NaYIn2I6 (R3)

The starting structure is a calculated one from the Alexandria database (agm004958170).

We optimised the atoms and lattice with plane-wave r2SCAN in our DFT code, keeping the symmetry. We then ran the hybrid HSE06 (VASP) on the result. For comparison we relaxed it with PBEsol (our DFT code) and the machine-learned potential SevenNet-0.

Computing times, on virtual CPUs of a shared AMD EPYC server
Method | k-points | One run
r2SCAN (our DFT code) | 4×4×4 | 79 s on 1 CPU
PBEsol (our DFT code) | 4×4×4 | 36 s on 1 CPU
r2SCAN+rVV10 (our DFT code) | 4×4×4 | 41 s on 1 CPU
mTASK (VASP) | 4×4×4 | not given
HSEsol (VASP) | 2×2×2 | not given
HSE06 (VASP) | 2×2×2 | not given
SevenNet-0 | n/a | under 1 s on 1 CPU
One run is the wall time to compute the 10-atom cell from scratch, at fixed geometry with those k-points, plus any analysis of its bands, orbitals and charges, which differs between methods.

Spin-orbit coupling is left out of the properties listed below, though the crystal holds I. The formation energy's elemental references include the I2 molecule.

Property | r2SCAN | HSE06 | PBEsol | SevenNet-0
Band gap (eV) | 3.01 | 3.49 | 2.38 | n/a
Formation energy (eV/atom) | −1.290 | n/a | −1.145 | −1.150
Volume per atom (Å³) | 43.21 | n/a | 41.07 | 44.59
Mean static permittivity | 12.8 | n/a | 11.3 | n/a
Bulk modulus (GPa) | n/a | n/a | 14 | 13
Harmonic-mean electron mass (m_e) | 1.472 | n/a | 1.393 | n/a

In r2SCAN the gap is indirect; the valence edge is mainly I p and In s; the conduction edge is mainly Y d and In p.

At 0 K, r2SCAN finds no imaginary vibration at the zone centre.

data_NaYIn2I6
_symmetry_space_group_name_H-M 'R3'
_symmetry_Int_Tables_number 146
_cell_length_a 8.428
_cell_length_b 8.428
_cell_length_c 21.069
_cell_angle_alpha 90
_cell_angle_beta 90
_cell_angle_gamma 120
loop_
_atom_site_label
_atom_site_fract_x
_atom_site_fract_y
_atom_site_fract_z
Na1 0 0 0.0006
Y1 0 0 0.4953
In1 0 0 0.29
In2 0 0 0.7963
I1 0.0037 0.4069 0.24
I2 0.2845 0.358 0.0741

Na has 6 I at 3.16 to 3.26 Å; Y has 6 I at 3.02 to 3.05 Å; In has 6 I at 3.46 to 3.57 Å.